Computed properties of Hf7TiC5 (Cm)

This crystal was derived from Hf8C5 (R-3m; itself made from Ti8C5 by substitution) by replacing 12.5% of the Hf by Ti in an ordered pattern.

Method
VASP relaxed the cell in r2SCAN, with PBE PAW potentials (C, Ti_sv, Hf_pv), a 520 eV cutoff, Gaussian smearing of 0.1 eV. A copy was also relaxed with PBEsol (Quantum ESPRESSO) and the machine-learned potential SevenNet-l3i5.

Computing times, on virtual CPUs of a shared Intel Xeon server
Method | k-points | One run
r2SCAN (VASP) | 6×6×6 | not given
r2SCAN (GPAW) | 6×6×6 | 9.5 min on 8 CPUs
PBEsol (Quantum ESPRESSO) | 6×6×6 | not given
revTPSS (VASP) | 6×6×6 | not given
SevenNet-l3i5 | n/a | under 1 s on 1 CPU
One run is the wall time to compute the 13-atom cell from scratch, at fixed geometry with those k-points, plus any analysis of its bands, orbitals and charges, which differs between methods.

The formation energy's elemental references include diamond-cubic C. The density of states is a broadened average over interpolated bands, and can be 20% or more from the value at the Fermi level itself.

Structure
data_Hf7TiC5
_symmetry_space_group_name_H-M 'Cm'
_symmetry_Int_Tables_number 8
_cell_length_a 11.128
_cell_length_b 6.521
_cell_length_c 6.523
_cell_angle_alpha 90
_cell_angle_beta 125.48
_cell_angle_gamma 90
loop_
_atom_site_label
_atom_site_fract_x
_atom_site_fract_y
_atom_site_fract_z
C1 0.2497 0.2472 0.0032
C2 0.0003 0 0.4997
C3 0.4941 0 0.4969
C4 0.0057 0 0.0074
Ti1 0.2498 0 0.2228
Hf1 0.0025 0.2432 0.7474
Hf2 0.4973 0.2553 0.2533
Hf3 0.7502 0 0.7639
Hf4 0.2471 0 0.7587
Hf5 0.7538 0 0.243

Properties
Formation energy (eV/atom): r2SCAN gives −0.922, PBEsol gives −0.821, SevenNet-l3i5 gives −0.806
Volume per atom (Å³): r2SCAN gives 14.83, PBEsol gives 14.58, SevenNet-l3i5 gives 15.14
Bulk modulus (GPa): SevenNet-l3i5 gives 169
Density of states within 0.4 eV of E_F (states/eV per atom): r2SCAN gives 0.39, PBEsol gives 0.42

It has no band gap in r2SCAN, and the states at the Fermi level are mainly Hf d.

Stability
At 0 K, SevenNet-l3i5 finds no imaginary vibration at the zone centre. Its r2SCAN energy of mixing from Hf8C5 and Ti8C5 in the R-3m structure is +14 meV/atom.